Crystal record: Li8NiSb3 (P63/mcm)

The starting structure is that of Li3As (P-3c1), with the Li on one of its sites replaced by Ni, and As replaced by Sb.

VASP relaxed the atoms and the lattice in PBE, with PBE PAW potentials (Li_sv, Ni_pv, Sb), a 520 eV cutoff, Gaussian smearing of 0.1 eV and 4×4×3 k-points along the computed cell's own vectors. The spins are collinear and spin–orbit coupling is left out, so no moment has an orbital part. An atom's moment is the part within a sphere round it, so the atoms' moments needn't add up to the cell's. In a test, a search of spin orders like the one below ended with antiparallel spins for three in four known antiferromagnets, and with parallel ones for seven in eight ferromagnets.

Computing times, on virtual CPUs of a shared server
Method | k-points | Work | Runs | Total CPU time
PBE (VASP) | 4×4×3 | 1 cell of 24 atoms, relaxed | 4 | 43 min
A total includes any relaxation, mostly from another method's geometry, and further runs for band edges, spin states, other properties or references, whose cells and meshes can differ.

A machine-learned potential finds that the relaxed structure, once disturbed, distorts and gains about 69 meV per atom or more. The PBE formation energy is against the pure elements, each relaxed by the same method, and has no fitted corrections. In a test on known compounds, such values lay typically 0.05 eV per atom from measured enthalpies, and over 0.18 in one case of ten. It doesn't show whether the crystal is stable against other compounds.

Net spin moment of the 24-atom cell: PBE gives 0.00 μB
Formation energy: PBE gives −0.442 eV/atom
Volume: PBE gives 17.54 Å³ per atom

In PBE the state given has antiparallel spins that cancel, and no gap or one of under 0.1 eV. Its spins started with sizes of 1.5 μB on Ni. The crystal was first relaxed from a start with parallel spins, and one other pattern of signs was then tried at that geometry. That lay 7 meV per atom of Ni below the first state, so it was relaxed in its turn and is the one given. The first had parallel spins, with a net moment of 0.87 μB for this cell. So small a difference leaves the true order open. The relaxation kept the symmetry of the atoms and their starting spins. Any distortions of under 0.02 Å were then averaged out. The crystal started in the space group P-3c1 and ended in P63/mcm. That change may belong to this one state at 0 K, and need not be seen in a sample.

The crystal is hexagonal (P63/mcm). Its 24-atom cell in POSCAR format:
Li8NiSb3
1.0
7.7521 0 0
-3.876 6.7135 0
0 0 8.0889
Li Ni Sb
16 2 6
Direct
0.6667 0.3333 0.25
0.6667 0.3333 0.75
0.3333 0.6667 0.75
0.3333 0.6667 0.25
0.6641 0 0.4176
0.3359 0.3359 0.4176
0 0.6641 0.4176
0.6641 0.6641 0.9176
0 0.3359 0.9176
0.3359 0 0.9176
0.3359 0 0.5824
0.6641 0.6641 0.5824
0 0.3359 0.5824
0.3359 0.3359 0.0824
0 0.6641 0.0824
0.6641 0 0.0824
0 0 0.5
0 0 0
0.2898 0 0.25
0.7102 0.7102 0.25
0 0.2898 0.25
0.2898 0.2898 0.75
0 0.7102 0.75
0.7102 0 0.75

Spin moments in μB, in the same order of atoms:
PBE: 0.00 0.00 0.00 0.00 0.00 0.00 0.00 0.00 0.00 0.00 0.00 0.00 0.00 0.00 0.00 0.00 0.42 −0.42 0.00 0.00 0.00 0.00 0.00 0.00